Relaxed structures: BAs

In BAs, a fraction x of the B atoms was replaced by Ga. Every composition used one cell of 8 atoms with 4 of these sites, and the atoms and the lattice relaxed.

GaB3As4 (P-43m), relaxed in PBE (VASP):
{"group": "P-43m", "cell": {"a": 5.061}, "sites": [["As", "4e", 0.2336, 0.2336, 0.2336], ["B", "3d", 0, 0, 0.5], ["Ga", "1b", 0.5, 0.5, 0.5]]}

GaB3As4 (P-43m), relaxed in r2SCAN (GPAW):
{"group": "P-43m", "cell": {"a": 5.028}, "sites": [["As", "4e", 0.2338, 0.2338, 0.2338], ["B", "3d", 0, 0, 0.5], ["Ga", "1b", 0.5, 0.5, 0.5]]}

Ga3BAs4 (P-43m), relaxed in PBE (VASP):
{"group": "P-43m", "cell": {"a": 5.517}, "sites": [["As", "4e", 0.2723, 0.2723, 0.2723], ["B", "1b", 0.5, 0.5, 0.5], ["Ga", "3d", 0, 0, 0.5]]}

Ga3BAs4 (P-43m), relaxed in r2SCAN (GPAW):
{"group": "P-43m", "cell": {"a": 5.461}, "sites": [["As", "4e", 0.2714, 0.2714, 0.2714], ["B", "1b", 0.5, 0.5, 0.5], ["Ga", "3d", 0, 0, 0.5]]}
